Au4CuGa2 (Pbam)

The starting structure is a calculated one from the Alexandria database (agm005881256).

How was it computed?
We optimised the atoms and lattice with plane-wave r2SCAN in our DFT code, keeping the symmetry. For comparison we relaxed it with PBEsol (our DFT code) and the machine-learned potential SevenNet-l3i5.

Computing times, on virtual CPUs of a shared AMD EPYC server
Method | k-points | One run
r2SCAN (our DFT code) | 5×3×10 | 2.1 min on 1 CPU
r2SCAN (GPAW) | 5×3×10 | not given
PBEsol (our DFT code) | 5×3×10 | 90 s on 1 CPU
r2SCAN+SOC (our DFT code) | 5×3×10 | 95 s on 4 CPUs
HSE06 (our DFT code) | 5×3×10 | 61 s on 12 CPUs
HSEsol (our DFT code) | 5×3×10 | 45 s on 12 CPUs
SevenNet-l3i5 | n/a | under 1 s on 1 CPU
One run is the wall time to compute the 14-atom cell from scratch, at fixed geometry with those k-points, plus any analysis of its bands, orbitals and charges, which differs between methods.

The density of states is a broadened average over interpolated bands, and can be 20% or more from the value at the Fermi level itself.

Where are the atoms?
The crystal is orthorhombic (Pbam). Its primitive cell in POSCAR format:
Au4CuGa2
1.0
6.0991 0 0
0 12.0598 0
0 0 3.1669
Cu Ga Au
2 4 8
Direct
0 0 0
0.5 0.5 0
0.2381 0.381 0.5
0.7619 0.619 0.5
0.7381 0.119 0.5
0.2619 0.881 0.5
0.0062 0.2287 0
0.9938 0.7713 0
0.5062 0.2713 0
0.4938 0.7287 0
0.1858 0.5903 0.5
0.8142 0.4097 0.5
0.6858 0.9097 0.5
0.3142 0.0903 0.5

What is known of its stability?
At 0 K, SevenNet-l3i5 finds no imaginary vibration in a supercell of 28 atoms.

What does the calculation predict?
Property | r2SCAN | PBEsol | SevenNet-l3i5
Formation energy (eV/atom) | −0.108 | −0.131 | −0.125
Volume per atom (Å³) | 16.64 | 16.20 | 17.20
Bulk modulus (GPa) | n/a | 125 | 74
Density of states within 0.4 eV of E_F (states/eV per atom) | 0.29 | 0.31 | n/a
Highest phonon at Γ (cm⁻¹) | n/a | 202 | 182

It has no band gap in r2SCAN. It has none in HSE06 or HSEsol either.